Relaxed structures: VRuAg2

One point defect at a time was put into VRuAg2: V-on-Ru antisite; Ru-on-Ag antisite (next to 8 Ag and 4 Ru). The perfect cell has 32 atoms. Its lattice was held, and the atoms relaxed.

VRuAg2 (P4/nmm), relaxed in PBEsol:
{"group": "P4/nmm", "origin": 2, "cell": {"a": 2.923, "c": 14.064}, "sites": [["Ag", "2c", 0.25, 0.25, 0.2916], ["Ag", "2c", 0.25, 0.25, 0.5698], ["Ru", "2c", 0.25, 0.25, 0.8512], ["V", "2c", 0.25, 0.25, 0.0544]]}

A neutral V-on-Ru antisite in VRuAg2 (P4/nmm), 32-atom cell, relaxed in r2SCAN:
{"group": "I4mm", "cell": {"a": 5.891, "c": 28.503}, "sites": [["Ag", "2a", 0, 0, 0.1454], ["Ag", "2a", 0, 0, 0.2851], ["Ag", "2a", 0, 0, 0.6446], ["Ag", "2a", 0, 0, 0.7855], ["Ag", "4b", 0, 0.5, 0.1453], ["Ag", "4b", 0, 0.5, 0.2857], ["Ag", "8c", 0.2483, 0.2483, 0.3555], ["Ag", "8c", 0.2496, 0.2496, 0.7149], ["Ru", "2a", 0, 0, 0.925], ["Ru", "4b", 0, 0.5, 0.427], ["Ru", "8c", 0.2483, 0.2483, 0.0734], ["V", "2a", 0, 0, 0.0255], ["V", "2a", 0, 0, 0.4258], ["V", "2a", 0, 0, 0.527], ["V", "4b", 0, 0.5, 0.0277], ["V", "8c", 0.2497, 0.2497, 0.4724]]}

A neutral V-on-Ru antisite in VRuAg2 (P4/nmm), 32-atom cell, relaxed in PBEsol:
{"group": "I4mm", "cell": {"a": 5.846, "c": 28.128}, "sites": [["Ag", "2a", 0, 0, 0.146], ["Ag", "2a", 0, 0, 0.2849], ["Ag", "2a", 0, 0, 0.6452], ["Ag", "2a", 0, 0, 0.7853], ["Ag", "4b", 0, 0.5, 0.1459], ["Ag", "4b", 0, 0.5, 0.2854], ["Ag", "8c", 0.2486, 0.2486, 0.3549], ["Ag", "8c", 0.2496, 0.2496, 0.7151], ["Ru", "2a", 0, 0, 0.9244], ["Ru", "4b", 0, 0.5, 0.4261], ["Ru", "8c", 0.2481, 0.2481, 0.0744], ["V", "2a", 0, 0, 0.0251], ["V", "2a", 0, 0, 0.4246], ["V", "2a", 0, 0, 0.5269], ["V", "4b", 0, 0.5, 0.0274], ["V", "8c", 0.2493, 0.2493, 0.4726]]}

A neutral Ru-on-Ag antisite (next to 8 Ag and 4 Ru) in VRuAg2 (P4/nmm), 32-atom cell, relaxed in r2SCAN:
{"group": "I4mm", "cell": {"a": 5.891, "c": 28.503}, "sites": [["Ag", "2a", 0, 0, 0.2852], ["Ag", "2a", 0, 0, 0.6443], ["Ag", "2a", 0, 0, 0.7839], ["Ag", "4b", 0, 0.5, 0.1454], ["Ag", "4b", 0, 0.5, 0.2844], ["Ag", "8c", 0.2464, 0.2464, 0.2135], ["Ag", "8c", 0.2495, 0.2495, 0.8546], ["Ru", "2a", 0, 0, 0.1401], ["Ru", "2a", 0, 0, 0.4271], ["Ru", "2a", 0, 0, 0.9266], ["Ru", "4b", 0, 0.5, 0.4268], ["Ru", "8c", 0.2401, 0.2401, 0.0755], ["V", "2a", 0, 0, 0.0259], ["V", "2a", 0, 0, 0.5297], ["V", "4b", 0, 0.5, 0.0283], ["V", "8c", 0.2491, 0.2491, 0.4733]]}

A neutral Ru-on-Ag antisite (next to 8 Ag and 4 Ru) in VRuAg2 (P4/nmm), 32-atom cell, relaxed in PBEsol:
{"group": "I4mm", "cell": {"a": 5.846, "c": 28.128}, "sites": [["Ag", "2a", 0, 0, 0.2849], ["Ag", "2a", 0, 0, 0.6447], ["Ag", "2a", 0, 0, 0.7839], ["Ag", "4b", 0, 0.5, 0.1459], ["Ag", "4b", 0, 0.5, 0.2841], ["Ag", "8c", 0.247, 0.247, 0.2138], ["Ag", "8c", 0.2497, 0.2497, 0.854], ["Ru", "2a", 0, 0, 0.1413], ["Ru", "2a", 0, 0, 0.4262], ["Ru", "2a", 0, 0, 0.9256], ["Ru", "4b", 0, 0.5, 0.4259], ["Ru", "8c", 0.2403, 0.2403, 0.0762], ["V", "2a", 0, 0, 0.0256], ["V", "2a", 0, 0, 0.5295], ["V", "4b", 0, 0.5, 0.0281], ["V", "8c", 0.2492, 0.2492, 0.4734]]}
